Crystal record: CsKCeI5Br (Cm)

This crystal was modelled from Cs2CeCl6 (P-3m1) by replacing Cl by Br, then replacing 83.3% of the Br by I in an ordered pattern, then making a 1 + 1 superlattice of Cs and K (001) planes ({0001} on the underlying hexagonal axes).

How was it computed?
VASP relaxed the cell in r2SCAN, with PBE PAW potentials (K_sv, Br, I, Cs_sv, Ce), a 500 eV cutoff, Gaussian smearing of 0.02 eV. A copy was also relaxed with PBEsol (GPAW).

Computing times, on virtual CPUs of a shared Intel Xeon server
Method | k-points | One run
r2SCAN (VASP) | 4×4×4 | not given
r2SCAN (GPAW) | 4×4×4 | 7.1 min on 6 CPUs
PBEsol (GPAW) | 4×4×4 | 2.9 min on 4 CPUs
LAK (VASP) | 4×4×4 | not given
TASK (VASP) | 4×4×4 | not given
One run is the wall time to compute the 9-atom cell from scratch, at fixed geometry with those k-points, plus any analysis of its bands, orbitals and charges, which differs between methods.

A machine-learned potential finds that this structure, once disturbed, distorts and gains at least 15 meV per atom. Spin-orbit coupling is left out of the properties listed below, though the crystal holds I. The formation energy's elemental references include the Br2 molecule and the I2 molecule.

Where are the atoms?
The crystal is monoclinic (Cm). Its primitive cell in POSCAR format:
CsKCeI5Br
1.0
0.6069 -0.3554 6.929
8.3486 -0.0411 0.5092
-4.1215 7.2604 -0.5092
I Br K Cs Ce
5 1 1 1 1
Direct
0.2695 0.6475 0.8447
0.724 0.3479 0.1706
0.2695 0.1553 0.3525
0.724 0.8294 0.6521
0.1891 0.1634 0.8366
0.8001 0.8419 0.1581
0.8178 0.3694 0.6306
0.2158 0.6514 0.3486
0.9902 0.9938 0.0062

What is known of its stability?
At 0 K, the machine-learned potential MACE-MPA-0+D3(BJ) finds it unstable, with imaginary vibration at the zone centre (down to 26i cm⁻¹).

What does the calculation predict?
Method | Band gap (eV) | Formation energy (eV/atom) | Volume per atom (Å³) | Harmonic-mean hole mass (m_e)
r2SCAN | 0.87 | −1.751 | 46.20 | n/a
PBEsol | 0.80 | −1.582 | 43.14 | 1.20

In r2SCAN the gap is direct; the valence edge is mainly I p; the conduction edge is mainly Ce f. The hybrid HSE06 in the program VASP has no result, as it failed a test of convergence. The hybrid HSE03 in the program VASP has no result, as it failed a test of convergence.